Crystal record: BaGdCuSe3 (Cmcm)

The starting structure is Materials Project mp-20157.

VASP relaxed the atoms and the lattice in PBE+U, with PBE PAW potentials (Cu, Se, Ba_sv_GW, Gd), a 520 eV cutoff, Gaussian smearing of 0.05 eV, U = 6 eV on Gd f and 6×6×2 k-points along the computed cell's own vectors. The spins are collinear and spin–orbit coupling is left out, so no moment has an orbital part. An atom's moment is the part within a sphere round it, so the atoms' moments needn't add up to the cell's. In a test, a search of spin orders like the one below ended with antiparallel spins for three in four known antiferromagnets, and with parallel ones for seven in eight ferromagnets.

Computing times, on virtual CPUs of a shared Intel Xeon server
Method | k-points | Work | Runs | Total CPU time
PBE+U (VASP) | 6×6×2 | 1 cell of 12 atoms, relaxed | 6 | 38 h
A total includes any relaxation, mostly from another method's geometry, and further runs for band edges, spin states, other properties or references, whose cells and meshes can differ.

The PBE+U formation energy is against the pure elements, each relaxed by the same method. It includes the fitted corrections of Wang et al. (2021) that the Materials Project uses: −0.472 eV for each Se. In a test on known compounds, such values lay typically 0.05 eV per atom from measured enthalpies, and over 0.18 in one case of ten. It doesn't show whether the crystal is stable against other compounds.

The crystal is orthorhombic, Cmcm (No. 63), with a = 4.211 Å, b = 14.098 Å, c = 10.803 Å. These and the sites are of the conventional cell, and the computed one has 12 atoms.

Element | Site | Position | Spin moment in PBE+U (μB)
Cu | 4c | 0, 0.4695, 1/4 | −0.01
Se | 8f | 0, 0.3652, 0.0652 | −0.02
Se | 4c | 0, 0.0709, 1/4 | −0.02
Ba | 4c | 0, 0.7478, 1/4 | 0.00
Gd | 4a | 0, 0, 0 | 6.87

Net spin moment of the 12-atom cell: PBE+U gives 14.00 μB
Formation energy: PBE+U gives −1.822 eV/atom
Volume: PBE+U gives 26.72 Å³ per atom

In PBE+U the state given has parallel spins, and a gap at the computed k-points. Its spins started with sizes of 1 μB on Cu and 7 μB on Gd. The crystal was first relaxed from a start with parallel spins, and two other patterns of signs were then tried at that geometry. The first state is the one given. The nearest other had antiparallel spins that cancel, and lay within 1 meV per atom of Gd of it, above or below. So small a difference leaves the true order open. The relaxation kept the symmetry of the atoms and their starting spins. Any distortions of under 0.02 Å were then averaged out.

The measured lattice constant a is 4.1839 Å at 153 K (Huang et al., 2001; the middle of 3 reports), while PBE+U gives 4.211 Å. The measured lattice constant c is 10.6692 Å at 153 K (Huang et al., 2001; the middle of 3 reports), while PBE+U gives 10.803 Å. The measured lattice constant b is 13.8935 Å at 153 K (Huang et al., 2001; the middle of 3 reports), while PBE+U gives 14.098 Å.